Relaxed structures: Fe2O3

In Fe2O3, one O atom in 24 was replaced by C, Si or Ge. All runs used one cell of 40 atoms, in which the atoms and the lattice relaxed.

Fe2O3 (R-3c), spin-polarized, relaxed in PBEsol:
{"group": "R-3c", "cell": {"a": 4.698, "c": 13.19}, "sites": [["Fe", "12c", 0, 0, 0.1546], ["O", "18e", 0, 0.314, 0.75]]}

Ge substituting for O in Fe2O3 (R-3c), 1 in 24, spin-polarized, relaxed in PBEsol:
{"group": "C2", "cell": {"a": 10.92, "b": 9.476, "c": 7.14, "beta": 98.27}, "sites": [["Fe", "4c", 0.0876, 0.2496, 0.9056], ["Fe", "4c", 0.0902, 0.2476, 0.4131], ["Fe", "4c", 0.0911, 0.7455, 0.4108], ["Fe", "4c", 0.1511, 0.0044, 0.5961], ["Fe", "4c", 0.1528, 0.4925, 0.5937], ["Fe", "4c", 0.1529, 0.9885, 0.0877], ["Fe", "4c", 0.1603, 0.5053, 0.0943], ["Fe", "4c", 0.2315, 0.746, 0.7684], ["Ge", "2a", 0, 0.6959, 0], ["O", "2a", 0, 0.0858, 0], ["O", "2b", 0, 0.3988, 0.5], ["O", "2b", 0, 0.9006, 0.5], ["O", "4c", 0.0681, 0.6673, 0.659], ["O", "4c", 0.0723, 0.1754, 0.6608], ["O", "4c", 0.0771, 0.332, 0.1583], ["O", "4c", 0.0818, 0.824, 0.1675], ["O", "4c", 0.1659, 0.9151, 0.8493], ["O", "4c", 0.1676, 0.5812, 0.3348], ["O", "4c", 0.171, 0.4194, 0.8517], ["O", "4c", 0.1749, 0.0855, 0.3296], ["O", "4c", 0.2361, 0.1509, 0.9972], ["O", "4c", 0.2475, 0.8295, 0.514]]}
